Relaxed structures: TaS2

In a sheet of TaS2, a fraction x of the S atoms was replaced by Te. Every composition used one cell of 9 atoms with 6 of these sites, and the atoms and the in-plane lattice relaxed.

A sheet of Ta3Te2S4, relaxed in PBEsol (Quantum ESPRESSO):
9
Lattice="-5.1137 -2.9524 0 5.1159 -2.9562 0 0 0 16.223" pbc="T T F"
Te -3.396 -1.961 6.17
S -0.016 -1.958 6.626
S 3.413 -1.991 6.626
Ta -1.673 -3.007 8.111
Ta 1.675 -2.902 8.111
Ta 0 0 8.111
S 0.018 -3.951 9.597
S -3.411 -3.918 9.597
Te -1.718 -0.992 10.053

A sheet of Ta3Te4S2, unstable to distortion according to a learned potential, relaxed in PBEsol (Quantum ESPRESSO):
9
Lattice="-5.2375 -3.0238 0 5.2354 -3.0203 0 0 0 16.3768" pbc="T T F"
Te -3.468 -2.026 6.286
Te 0.002 -1.989 6.286
S 3.463 -2.029 6.738
Ta -0.047 -5.966 8.188
Ta -1.702 -3.1 8.188
Ta 1.744 -3.021 8.188
S 0.026 -4.014 9.639
Te -1.749 -1.034 10.09
Te 1.721 -0.996 10.09

A sheet of Ta3Te4S2, unstable to distortion according to a learned potential, relaxed in r2SCAN (VASP):
9
Lattice="-5.4158 -3.1268 0 5.4153 -3.126 0 0 0 16.3768" pbc="T T F"
Te -3.577 -2.106 6.348
Te -0.002 -2.044 6.348
S 3.567 -2.109 6.775
Ta -0.073 -6.127 8.188
Ta -1.733 -3.252 8.188
Ta 1.805 -3.126 8.188
S 0.042 -4.144 9.601
Te -3.644 -4.147 10.028
Te -1.803 -1.082 10.028

A sheet of Ta3Te5S, unstable to distortion according to a learned potential, relaxed in PBEsol (Quantum ESPRESSO):
9
Lattice="-5.3435 -3.085 0 5.3435 -3.085 0 0 0 16.4538" pbc="T T F"
Te 1.781 -5.112 6.413
Te -0.026 -2.072 6.413
Te 3.588 -2.072 6.413
Ta -1.829 -3.112 8.284
Ta 1.781 -3.03 8.284
Ta 0.047 -0.027 8.284
S 1.781 -1.028 9.679
Te 0 -4.113 10.136
Te -1.781 -1.028 10.136
